Relaxed structures: TaRuNiPt

In TaRuNiPt, a fraction x of the Ta atoms was replaced by Ti. Every composition used one cell of 16 atoms with 4 of these sites, and the atoms and the lattice relaxed.

Ta3TiRu4Ni4Pt4 (Immm), relaxed in PBEsol (VASP):
{"group": "Immm", "cell": {"a": 7.38, "b": 7.521, "c": 7.911}, "sites": [["Ni", "8l", 0, 0.2506, 0.2506], ["Pt", "8m", 0.2485, 0, 0.249], ["Ru", "8n", 0.2479, 0.2487, 0], ["Ta", "2b", 0, 0.5, 0.5], ["Ta", "2c", 0, 0, 0.5], ["Ta", "2d", 0, 0.5, 0], ["Ti", "2a", 0, 0, 0]]}

TaTiRu2Ni2Pt2 (Cmmm), relaxed in r2SCAN (VASP):
{"group": "Cmmm", "cell": {"a": 7.335, "b": 7.572, "c": 3.979}, "sites": [["Ni", "4j", 0, 0.2514, 0.5], ["Pt", "4h", 0.2469, 0, 0.5], ["Ru", "4e", 0.25, 0.25, 0], ["Ta", "2b", 0, 0.5, 0], ["Ti", "2a", 0, 0, 0]]}

TaTiRu2Ni2Pt2 (Cmmm), relaxed in PBEsol (VASP):
{"group": "Cmmm", "cell": {"a": 7.334, "b": 7.518, "c": 3.938}, "sites": [["Ni", "4j", 0, 0.2513, 0.5], ["Pt", "4h", 0.2466, 0, 0.5], ["Ru", "4e", 0.25, 0.25, 0], ["Ta", "2b", 0, 0.5, 0], ["Ti", "2a", 0, 0, 0]]}

TaTi3Ru4Ni4Pt4 (Immm), relaxed in PBEsol (VASP):
{"group": "Immm", "cell": {"a": 7.288, "b": 7.507, "c": 7.845}, "sites": [["Ni", "8l", 0, 0.2507, 0.2509], ["Pt", "8m", 0.2482, 0, 0.2512], ["Ru", "8n", 0.2475, 0.2512, 0], ["Ta", "2b", 0, 0.5, 0.5], ["Ti", "2a", 0, 0, 0], ["Ti", "2c", 0, 0, 0.5], ["Ti", "2d", 0, 0.5, 0]]}

TiRuNiPt (Pmmm), relaxed in r2SCAN (VASP):
{"group": "Pmmm", "cell": {"a": 3.619, "b": 3.779, "c": 3.951}, "sites": [["Ni", "1g", 0, 0.5, 0.5], ["Pt", "1d", 0.5, 0, 0.5], ["Ru", "1f", 0.5, 0.5, 0], ["Ti", "1a", 0, 0, 0]]}

TiRuNiPt (Pmmm), relaxed in PBEsol (VASP):
{"group": "Pmmm", "cell": {"a": 3.62, "b": 3.749, "c": 3.906}, "sites": [["Ni", "1g", 0, 0.5, 0.5], ["Pt", "1d", 0.5, 0, 0.5], ["Ru", "1f", 0.5, 0.5, 0], ["Ti", "1a", 0, 0, 0]]}
